Relaxed structures: CaSc2O4

In CaSc2O4, every Sc atom was replaced by Y, In or Lu. Each began in the structure of CaSc2O4, and the atoms and the lattice relaxed within its symmetry.

CaSc2O4 (Cmcm), relaxed in r2SCAN+D3(BJ):
{"group": "Cmcm", "cell": {"a": 3.101, "b": 10.243, "c": 10.32}, "sites": [["Ca", "4c", 0, 0.1124, 0.75], ["O", "4a", 0, 0, 0], ["O", "4c", 0, 0.4507, 0.75], ["O", "8f", 0, 0.2659, 0.1103], ["Sc", "8f", 0, 0.3664, 0.5723]]}

CaY2O4 (Cmcm), relaxed in r2SCAN+D3(BJ):
{"group": "Cmcm", "cell": {"a": 3.289, "b": 10.96, "c": 10.837}, "sites": [["Ca", "4c", 0, 0.1126, 0.75], ["O", "4a", 0, 0, 0], ["O", "4c", 0, 0.4676, 0.75], ["O", "8f", 0, 0.2676, 0.1137], ["Y", "8f", 0, 0.3677, 0.5745]]}

CaIn2O4 (Cmcm), relaxed in r2SCAN+D3(BJ):
{"group": "Cmcm", "cell": {"a": 3.191, "b": 10.54, "c": 10.422}, "sites": [["Ca", "4c", 0, 0.112, 0.75], ["In", "8f", 0, 0.366, 0.5725], ["O", "4a", 0, 0, 0], ["O", "4c", 0, 0.457, 0.75], ["O", "8f", 0, 0.2728, 0.1128]]}

CaLu2O4 (Cmcm), relaxed in PBEsol:
{"group": "Cmcm", "cell": {"a": 3.218, "b": 10.697, "c": 10.687}, "sites": [["Ca", "4c", 0, 0.1125, 0.75], ["Lu", "8f", 0, 0.3674, 0.5739], ["O", "4a", 0, 0, 0], ["O", "4c", 0, 0.4629, 0.75], ["O", "8f", 0, 0.2669, 0.1132]]}

CaLu2O4 (Cmcm), relaxed in r2SCAN+D3(BJ):
{"group": "Cmcm", "cell": {"a": 3.221, "b": 10.711, "c": 10.7}, "sites": [["Ca", "4c", 0, 0.1132, 0.75], ["Lu", "8f", 0, 0.3675, 0.574], ["O", "4a", 0, 0, 0], ["O", "4c", 0, 0.4624, 0.75], ["O", "8f", 0, 0.2672, 0.1131]]}

CaIn2O4 (Cmcm), held on the lattice of CaSc2O4, relaxed in r2SCAN:
{"group": "Cmcm", "cell": {"a": 3.112, "b": 10.277, "c": 10.363}, "sites": [["Ca", "4c", 0, 0.1139, 0.75], ["In", "8f", 0, 0.3663, 0.573], ["O", "4a", 0, 0, 0], ["O", "4c", 0, 0.4566, 0.75], ["O", "8f", 0, 0.2748, 0.1138]]}

CaIn2O4 (Cmcm), held on the lattice of CaSc2O4, relaxed in PBEsol:
{"group": "Cmcm", "cell": {"a": 3.096, "b": 10.223, "c": 10.306}, "sites": [["Ca", "4c", 0, 0.1138, 0.75], ["In", "8f", 0, 0.3661, 0.5733], ["O", "4a", 0, 0, 0], ["O", "4c", 0, 0.4578, 0.75], ["O", "8f", 0, 0.2759, 0.1149]]}

CaIn2O4 (Cmcm), held on the lattice of CaSc2O4, relaxed in r2SCAN+D3(BJ):
{"group": "Cmcm", "cell": {"a": 3.101, "b": 10.243, "c": 10.32}, "sites": [["Ca", "4c", 0, 0.114, 0.75], ["In", "8f", 0, 0.3663, 0.573], ["O", "4a", 0, 0, 0], ["O", "4c", 0, 0.4568, 0.75], ["O", "8f", 0, 0.275, 0.1141]]}
